Relaxed structures: AuZn

Films of AuZn were cut with (10-10) or (11-20) faces. Each has the bulk's composition, and bare surfaces. The in-plane lattice was held at the bulk's, and all atoms relaxed.

The (10-10) surface of AuZn (P63/mmc), 10.5 Å film, relaxed in PBE (VASP):
12
Lattice="4.0327 0 0 0 5.4536 0 0 0 22.2999" pbc="T T F"
Zn 0 4.09 6.813
Au 2.016 0.019 7.685
Au 2.016 2.708 7.685
Zn 0 1.363 8.817
Zn 2.016 4.09 10
Au 0 0 11.15
Au 0 2.727 11.15
Zn 2.016 1.363 12.3
Zn 0 4.09 13.483
Au 2.016 2.745 14.615
Au 2.016 5.435 14.615
Zn 0 1.363 15.487

The (11-20) surface of AuZn (P63/mmc), 8.1 Å film, relaxed in PBE (VASP):
16
Lattice="5.4536 0 0 0 6.9848 0 0 0 19.0404" pbc="T T F"
Au 0 3.492 6.326
Au 2.727 3.492 6.326
Zn 1.363 1.406 6.998
Zn 4.09 5.579 6.998
Zn 4.09 2.285 8.298
Zn 1.363 4.7 8.298
Au 0 0 8.737
Au 2.727 0 8.737
Au 0 3.492 10.304
Au 2.727 3.492 10.304
Zn 1.363 1.208 10.742
Zn 4.09 5.777 10.742
Zn 4.09 2.086 12.042
Zn 1.363 4.898 12.042
Au 0 0 12.715
Au 2.727 0 12.715
